Relaxed structures: Sc2O3

Films of Sc2O3 with (0001) faces were cut to different thicknesses. Each has the bulk's composition, and bare surfaces. The in-plane lattice was held at the bulk's, and all atoms relaxed.

The (0001) surface of Sc2O3 (R-3c), 4.8 Å film, relaxed in PBE (Quantum ESPRESSO):
10
Lattice="5.3566 0 0 -2.6783 4.639 0 0 0 17.1264" pbc="T T F"
Sc 2.678 1.546 6.854
O 0.841 1.546 7.396
O -1.76 3.138 7.396
O 0.919 4.594 7.396
Sc 0 0 8.563
Sc 0 3.093 8.563
O -0.841 1.546 9.73
O 1.76 3.138 9.73
O -0.919 4.594 9.73
Sc 2.678 1.546 10.273

The (0001) surface of Sc2O3 (R-3c), 7.2 Å film, relaxed in PBE (Quantum ESPRESSO):
15
Lattice="5.3566 0 0 -2.6783 4.639 0 0 0 19.5142" pbc="T T F"
O 3.572 0 7.444
O 0.892 1.546 7.444
O -1.786 3.093 7.444
Sc 0 0 8.259
Sc 2.678 1.546 8.256
Sc 0 3.093 8.256
O 1.785 0.001 9.757
O 4.463 1.546 9.757
O 1.786 3.093 9.757
Sc 0 0 11.258
Sc 2.678 1.546 11.255
Sc 0 3.093 11.258
O 3.571 0.001 12.071
O 0.894 1.546 12.071
O 3.571 3.092 12.071

The (0001) surface of Sc2O3 (R-3c), 9.6 Å film, relaxed in PBE (Quantum ESPRESSO):
20
Lattice="5.3566 0 0 -2.6783 4.639 0 0 0 21.902" pbc="T T F"
O 3.708 0 7.408
O 0.824 1.427 7.408
O -1.854 3.211 7.408
Sc 2.678 1.546 8.006
Sc 0 3.093 8.007
Sc 0 0 8.583
O 1.988 0 9.651
O -0.994 1.722 9.651
O 1.684 2.918 9.651
Sc 2.678 1.546 10.951
Sc 0 3.093 10.951
O 3.369 0 12.251
O 0.994 1.721 12.251
O -1.685 2.917 12.251
Sc 0 0 13.319
Sc 2.678 1.546 13.895
Sc 0 3.093 13.896
O 1.648 0 14.494
O -0.824 1.428 14.494
O 1.854 3.212 14.494
